Relaxed structures: AgCd5

Superlattices of AgCd5 and CuCd5 were built with (001) interfaces. Each has n planes of Ag and then n of Cu, and n was varied. Each stands free: its atoms and lattice relaxed, so the two kinds of layer share one in-plane lattice. The two pure crystals are given unstrained, in the same structure.

AgCd5 (P4/mmm), relaxed in r2SCAN (VASP):
{"group": "P4/mmm", "cell": {"a": 3.08, "c": 13.165}, "sites": [["Ag", "1a", 0, 0, 0], ["Cd", "1d", 0.5, 0.5, 0.5], ["Cd", "2g", 0, 0, 0.3261], ["Cd", "2h", 0.5, 0.5, 0.1538]]}

AgCd5 (P4/mmm), relaxed in PBEsol (GPAW):
{"group": "P4/mmm", "cell": {"a": 3.029, "c": 12.913}, "sites": [["Ag", "1a", 0, 0, 0], ["Cd", "1d", 0.5, 0.5, 0.5], ["Cd", "2g", 0, 0, 0.3266], ["Cd", "2h", 0.5, 0.5, 0.1547]]}

CuAgCd10 (P4/mmm), 1 + 1 superlattice, relaxed in PBEsol (GPAW):
{"group": "P4/mmm", "cell": {"a": 3.044, "c": 24.976}, "sites": [["Ag", "1b", 0, 0, 0.5], ["Cd", "2g", 0, 0, 0.1561], ["Cd", "2g", 0, 0, 0.3327], ["Cd", "2h", 0.5, 0.5, 0.0673], ["Cd", "2h", 0.5, 0.5, 0.2447], ["Cd", "2h", 0.5, 0.5, 0.4209], ["Cu", "1a", 0, 0, 0]]}

CuAgCd10 (P4/mmm), 2 + 2 superlattice, relaxed in r2SCAN (VASP):
{"group": "P4/mmm", "cell": {"a": 3.103, "c": 50.508}, "sites": [["Ag", "2g", 0, 0, 0.3716], ["Cd", "1c", 0.5, 0.5, 0], ["Cd", "1d", 0.5, 0.5, 0.5], ["Cd", "2g", 0, 0, 0.0442], ["Cd", "2g", 0, 0, 0.1994], ["Cd", "2g", 0, 0, 0.2877], ["Cd", "2g", 0, 0, 0.4556], ["Cd", "2h", 0.5, 0.5, 0.0888], ["Cd", "2h", 0.5, 0.5, 0.1547], ["Cd", "2h", 0.5, 0.5, 0.2437], ["Cd", "2h", 0.5, 0.5, 0.3322], ["Cd", "2h", 0.5, 0.5, 0.4111], ["Cu", "2g", 0, 0, 0.1218]]}

CuAgCd10 (P4/mmm), 2 + 2 superlattice, relaxed in PBEsol (GPAW):
{"group": "P4/mmm", "cell": {"a": 3.051, "c": 49.749}, "sites": [["Ag", "2g", 0, 0, 0.3715], ["Cd", "1c", 0.5, 0.5, 0], ["Cd", "1d", 0.5, 0.5, 0.5], ["Cd", "2g", 0, 0, 0.044], ["Cd", "2g", 0, 0, 0.1998], ["Cd", "2g", 0, 0, 0.2879], ["Cd", "2g", 0, 0, 0.4555], ["Cd", "2h", 0.5, 0.5, 0.0883], ["Cd", "2h", 0.5, 0.5, 0.1554], ["Cd", "2h", 0.5, 0.5, 0.244], ["Cd", "2h", 0.5, 0.5, 0.3319], ["Cd", "2h", 0.5, 0.5, 0.4111], ["Cu", "2g", 0, 0, 0.1219]]}

CuCd5 (P4/mmm), relaxed in PBEsol (GPAW):
{"group": "P4/mmm", "cell": {"a": 3.053, "c": 12.129}, "sites": [["Cd", "1d", 0.5, 0.5, 0.5], ["Cd", "2g", 0, 0, 0.3193], ["Cd", "2h", 0.5, 0.5, 0.1377], ["Cu", "1a", 0, 0, 0]]}
